Relaxed structures: Pt6STe5

Shear strain was applied to Pt6STe5 between [100] and [010]. The strain is the decrease of the right angle between them, in hundredths of a radian. Indices refer to the conventional cell of the ordered crystal (Cm). On the hexagonal axes of the simpler crystal in which S and Te aren't told apart, [010] is of the type <11-20> and [100] is of the type <10-10>. Only the atoms relaxed in the strained cells.

Pt6STe5 (Cm), +1.8% shear strain between [100] and [010], relaxed in PBEsol (VASP):
12
Lattice="3.3215 -5.8064 0.0003 3.4266 5.8671 0.0003 -2.3001 -0.0207 6.5974" pbc="T T T"
Pt 2.175 -3.809 0.707
Pt 2.328 0.017 0.699
Pt 2.246 3.831 0.704
Te 0.006 -0.027 1.901
Te 3.355 -1.94 2.03
Te 3.392 1.949 2.039
Te 1.054 -1.902 4.636
Te 1.089 1.975 4.639
S 4.448 0.065 4.802
Pt 2.093 -3.975 5.806
Pt 2.336 0.029 5.813
Pt 2.168 4.029 5.811

Pt6STe5 (Cm), +3.6% shear strain between [100] and [010], relaxed in PBEsol (VASP):
12
Lattice="3.269 -5.776 0.0003 3.4791 5.8975 0.0003 -2.3001 -0.0414 6.5974" pbc="T T T"
Pt 2.139 -3.797 0.709
Pt 2.329 0.034 0.699
Pt 2.279 3.84 0.703
Te 0.006 -0.055 1.898
Te 3.335 -1.935 2.027
Te 3.41 1.953 2.045
Te 1.037 -1.865 4.636
Te 1.107 2.01 4.642
S 4.449 0.129 4.8
Pt 2.055 -3.948 5.802
Pt 2.338 0.058 5.813
Pt 2.205 4.057 5.813

Pt6STe5 (Cm), +5.4% shear strain between [100] and [010], relaxed in PBEsol (VASP):
12
Lattice="3.2165 -5.7457 0.0003 3.5317 5.9279 0.0003 -2.3001 -0.0621 6.5974" pbc="T T T"
Pt 2.102 -3.785 0.711
Pt 2.33 0.051 0.699
Pt 2.312 3.849 0.702
Te 0.005 -0.082 1.893
Te 3.315 -1.93 2.023
Te 3.428 1.958 2.051
Te 1.02 -1.829 4.638
Te 1.126 2.046 4.647
S 4.45 0.193 4.798
Pt 2.017 -3.923 5.798
Pt 2.341 0.086 5.813
Pt 2.243 4.086 5.815
